Computed properties of SnRhAs2 (R3m)

This crystal was derived from PbRuAs2 (R3m; itself made from InP by substitution) by replacing Pb by Sn, then replacing Ru by Rh.

The geometry is from PBEsol (Quantum ESPRESSO, 60 Ry cutoff) under symmetry constraints. Values from the machine-learned potential PET-OMat-S follow a separate relaxation.

Computing times, on virtual CPUs of a shared server
Method | k-points | One run
PBEsol (Quantum ESPRESSO) | 10×10×10 | 2 min on 6 CPUs
LAK (VASP) | 10×10×10 | not given
PET-OMat-S | n/a | under 1 s on 1 CPU
One run is the wall time to compute the 4-atom cell from scratch, at fixed geometry with those k-points, plus any analysis of its bands, orbitals and charges, which differs between methods.

The density of states is a broadened average over interpolated bands, and can be 20% or more from the value at the Fermi level itself. The Fermi velocity is from interpolated bands, which at times puts it 10 to 20% too low.

data_SnRhAs2
_symmetry_space_group_name_H-M 'R3m'
_symmetry_Int_Tables_number 160
_cell_length_a 3.916
_cell_length_b 3.916
_cell_length_c 21.532
_cell_angle_alpha 90
_cell_angle_beta 90
_cell_angle_gamma 120
loop_
_atom_site_label
_atom_site_fract_x
_atom_site_fract_y
_atom_site_fract_z
As1 0 0 0.1321
As2 0 0 0.6116
Rh1 0 0 0.4997
Sn1 0 0 0.0066

At 0 K, PET-OMat-S finds no imaginary vibration in a supercell of 16 atoms.

Formation energy (eV/atom): PBEsol gives −0.022, PET-OMat-S gives −0.075
Volume per atom (Å³): PBEsol gives 23.83, PET-OMat-S gives 25.09
Bulk modulus (GPa): PET-OMat-S gives 67
Density of states at E_F (states/eV per atom): PBEsol gives 0.44
Mean Fermi velocity (10⁵ m/s): PBEsol gives 6.6

It has no band gap in PBEsol.